Crystal record: VTaO4 (R-3m)

This crystal was built from LuTaO4 (R-3m; itself made from CeO2 by substitution) by replacing Lu by V.

Method
VASP relaxed the cell in PBE, with PBE PAW potentials (O, V_sv, Ta_pv), a 520 eV cutoff, Gaussian smearing of 0.02 eV, at least 30 steps in each loop of a response to a field. That geometry also served for all-electron PBEsol+U (FLEUR; U = 3.5 eV on V 3d (fully localised limit, J = 0)). A copy was also relaxed with the machine-learned potential PET-OMat-S+D3(BJ).

Computing times, on virtual CPUs of a shared server
Method | k-points | One run
PBE (VASP) | 8×8×8 | not given
PBEsol+U (FLEUR) | 8×8×8 | 7.6 min on 2 CPUs
r2SCAN (VASP) | 8×8×8 | not given
PET-OMat-S+D3(BJ) | n/a | under 1 s on 1 CPU
One run is the wall time to compute the 6-atom cell from scratch, at fixed geometry with those k-points, plus any analysis of its bands, orbitals and charges, which differs between methods.

A machine-learned potential finds that this structure, once disturbed, distorts and gains at least 91 meV per atom. Bulk VTaO4 was computed with parallel spins. At its relaxed geometry under PBE, the lower of two antiparallel starts ends within 15 meV per magnetic atom, so the true order is left open.

Structure
The crystal is trigonal (R-3m). Its primitive cell in POSCAR format:
VTaO4
1.0
1.776 3.0761 0
-1.776 3.0761 0
0 -2.0507 5.4815
O V Ta
4 1 1
Direct
0.3687 0.3687 0.1061
0.1226 0.1226 0.3679
0.8774 0.8774 0.6321
0.6313 0.6313 0.8939
0.5 0.5 0.5
0 0 0

Stability
At 0 K, PBE finds it unstable, with imaginary vibration at the zone centre (down to 47i cm⁻¹), though r2SCAN in the program VASP finds no imaginary vibration at the zone centre.

Properties
Method | Band gap (eV) | Formation energy (eV/atom) | Spin moment per atom (μB) | Volume per atom (Å³)
PBE | 0.53 | −2.400 | 0.33 | 9.98
PBEsol+U | 1.97 | n/a | 0.33 | n/a
PET-OMat-S+D3(BJ) | n/a | n/a | n/a | 9.94

In PBE the valence edge is mainly V d; the conduction edge is mainly Ta d and V d.

Experiment
A sample of this composition has been made, with a cell that fits P42/mnm (quoted by Hiroi, 2015).